Relaxed structures: Ru2RhCo

Shear strain was applied to Ru2RhCo between [100] and [010]. The strain is the decrease of the right angle between them, in hundredths of a radian. Indices refer to the conventional cell of the ordered crystal (P2/m). On the hexagonal axes of the simpler crystal in which Co and Rh aren't told apart, [010] is of the type <11-20> and [100] is of the type <10-10>. Only the atoms relaxed in the strained cells.

Ru2RhCo (P2/m), +1.12% shear strain between [100] and [010], relaxed in LDA (Quantum ESPRESSO):
{"group": "P-1", "cell": {"a": 2.607, "b": 4.478, "c": 4.499, "alpha": 70.73, "beta": 89.79, "gamma": 89.36}, "sites": [["Co", "1e", 0.5, 0.5, 0], ["Rh", "1a", 0, 0, 0], ["Ru", "1f", 0.5, 0, 0.5], ["Ru", "1g", 0, 0.5, 0.5]]}

Ru2RhCo (P2/m), +2.25% shear strain between [100] and [010], relaxed in LDA (Quantum ESPRESSO):
{"group": "P-1", "cell": {"a": 2.607, "b": 4.478, "c": 4.499, "alpha": 70.73, "beta": 89.57, "gamma": 88.71}, "sites": [["Co", "1e", 0.5, 0.5, 0], ["Rh", "1a", 0, 0, 0], ["Ru", "1f", 0.5, 0, 0.5], ["Ru", "1g", 0, 0.5, 0.5]]}

Ru2RhCo (P2/m), +3.38% shear strain between [100] and [010], relaxed in LDA (Quantum ESPRESSO):
{"group": "P-1", "cell": {"a": 2.607, "b": 4.479, "c": 4.499, "alpha": 70.73, "beta": 89.36, "gamma": 88.06}, "sites": [["Co", "1e", 0.5, 0.5, 0], ["Rh", "1a", 0, 0, 0], ["Ru", "1f", 0.5, 0, 0.5], ["Ru", "1g", 0, 0.5, 0.5]]}
